Computed properties of SnZn5S6 (P3m1)

SnZn5S6 was derived from CdZn5S6 (P3m1; itself made from ZnS by substitution) by replacing Cd by Sn.

Structure relaxed by PBE in the program GPAW. Also run on that structure: the hybrid PBE0 (VASP). Relaxed separately: the machine-learned potential MACE-MPA-0+D3(BJ).

Computing times, on virtual CPUs of a shared server
Method | k-points | One run
PBE (GPAW) | 7×7×1 | 2.6 min on 2 CPUs
PBE0 (VASP) | 4×4×1 | not given
MACE-MPA-0+D3(BJ) | n/a | under 1 s on 1 CPU
One run is the wall time to compute the 12-atom cell from scratch, at fixed geometry with those k-points, plus any analysis of its bands, orbitals and charges, which differs between methods.

A machine-learned potential finds that this structure, once disturbed, distorts and gains at least 24 meV per atom. The PBE0 k-mesh misses a band edge, which was reached by a step of 0.13 eV along the PBE bands. The formation energy's elemental references include the S8 molecule.

data_SnZn5S6
_symmetry_space_group_name_H-M 'P3m1'
_symmetry_Int_Tables_number 156
_cell_length_a 3.869
_cell_length_b 3.869
_cell_length_c 20.263
_cell_angle_alpha 90
_cell_angle_beta 90
_cell_angle_gamma 120
loop_
_atom_site_label
_atom_site_fract_x
_atom_site_fract_y
_atom_site_fract_z
S1 0.6667 0.3333 0.024
S2 0 0 0.56
S3 0 0 0.1797
S4 0.6667 0.3333 0.7146
S5 0.3333 0.6667 0.4059
S6 0.3333 0.6667 0.8691
Zn1 0.6667 0.3333 0.1423
Zn2 0 0 0.6785
Zn3 0.6667 0.3333 0.8331
Zn4 0.3333 0.6667 0.5243
Zn5 0.3333 0.6667 0.9879
Sn1 0 0 0.3305

At 0 K, MACE-MPA-0+D3(BJ) finds a vibration that is very soft or unstable.

Method | Band gap (eV) | Formation energy (eV/atom) | Volume per atom (Å³) | Harmonic-mean electron mass (m_e)
PBE | 0.47 | −0.693 | 21.89 | 0.923
PBE0 | 1.84 | n/a | n/a | n/a
MACE-MPA-0+D3(BJ) | n/a | −0.758 | 21.05 | n/a

In PBE the gap is indirect; the valence edge is mainly S p; the conduction edge is mainly Sn p and S p. mBJ in the program VASP has no result, as it failed a test of convergence.